Relaxed structures: CaAg2Sn

Films of CaAg2Sn were cut with (001) or (100) faces. Each has the bulk's composition, and bare surfaces. Indices refer to the conventional cell of the ordered crystal (Pmmn). The in-plane lattice was held at the bulk's, and all atoms relaxed.

CaAg2Sn (Pmmn), relaxed in r2SCAN (doubtful: it relaxed to a cell whose proportions differ from the given one's by over 8%):
{"group": "Pmmn", "origin": 2, "cell": {"a": 4.844, "b": 6.502, "c": 5.788}, "sites": [["Ag", "4e", 0.25, 0.0229, 0.6296], ["Ca", "2a", 0.25, 0.25, 0.1384], ["Sn", "2b", 0.25, 0.75, 0.2343]]}

The (001) surface of CaAg2Sn (Pmmn), 10.6 Å film, relaxed in PBEsol:
16
Lattice="4.8748 0 0 0 6.5829 0 0 0 21.7116" pbc="T T F"
Sn 2.437 0 6.515
Ca 2.437 3.291 6.596
Ag 0 1.398 7.342
Ag 0 5.185 7.342
Ag 2.437 1.503 9.012
Ag 2.437 5.08 9.012
Sn 0 3.291 9.448
Ca 0 0 10.138
Ca 2.437 3.291 11.573
Sn 2.437 0 12.264
Ag 0 1.789 12.699
Ag 0 4.794 12.699
Ag 2.437 1.894 14.37
Ag 2.437 4.689 14.37
Ca 0 0 15.115
Sn 0 3.291 15.197

The (001) surface of CaAg2Sn (Pmmn), 10.6 Å film, relaxed in r2SCAN:
16
Lattice="4.844 0 0 0 6.5017 0 0 0 21.7116" pbc="T T F"
Sn 2.422 0 6.279
Ca 2.422 3.251 6.319
Ag 0 1.395 7.203
Ag 0 5.107 7.203
Ag 2.422 1.506 8.831
Ag 2.422 4.995 8.831
Sn 0 3.251 9.358
Ca 0 0 10.163
Ca 2.422 3.251 11.548
Sn 2.422 0 12.354
Ag 0 1.744 12.88
Ag 0 4.757 12.88
Ag 2.422 1.856 14.509
Ag 2.422 4.645 14.509
Ca 0 0 15.393
Sn 0 3.251 15.433

The (100) surface of CaAg2Sn (Pmmn), 12.2 Å film, relaxed in PBEsol:
20
Lattice="6.5829 0 0 0 5.2854 0 0 0 22.7498" pbc="T T F"
Sn 0 1.09 6.449
Ca 3.291 1.059 6.377
Ag 1.43 3.649 6.559
Ag 5.153 3.649 6.559
Sn 3.291 4.057 8.778
Ag 1.541 1.71 8.88
Ag 5.041 1.71 8.88
Ca 0 4.329 9.122
Ca 3.291 0.816 11.375
Sn 0 1.274 11.375
Ag 1.861 3.4 11.375
Ag 4.722 3.4 11.375
Ca 0 4.329 13.628
Ag 1.541 1.71 13.87
Ag 5.041 1.71 13.87
Sn 3.291 4.057 13.972
Ag 1.43 3.649 16.191
Ag 5.153 3.649 16.191
Sn 0 1.09 16.301
Ca 3.291 1.059 16.373

The (100) surface of CaAg2Sn (Pmmn), 12.2 Å film, relaxed in r2SCAN:
20
Lattice="6.5017 0 0 0 5.7881 0 0 0 22.7498" pbc="T T F"
Sn 0 1.265 6.439
Ca 3.251 0.96 6.588
Ag 1.451 3.781 6.59
Ag 5.051 3.781 6.59
Ag 1.442 2.112 8.935
Ag 5.06 2.112 8.935
Sn 3.251 4.372 8.858
Ca 0 5.026 9.05
Ca 3.251 0.782 11.375
Sn 0 1.423 11.375
Ag 1.806 3.631 11.375
Ag 4.696 3.631 11.375
Ca 0 5.026 13.7
Ag 1.442 2.112 13.815
Ag 5.06 2.112 13.815
Sn 3.251 4.372 13.892
Ca 3.251 0.96 16.162
Ag 1.451 3.781 16.16
Ag 5.051 3.781 16.16
Sn 0 1.265 16.311
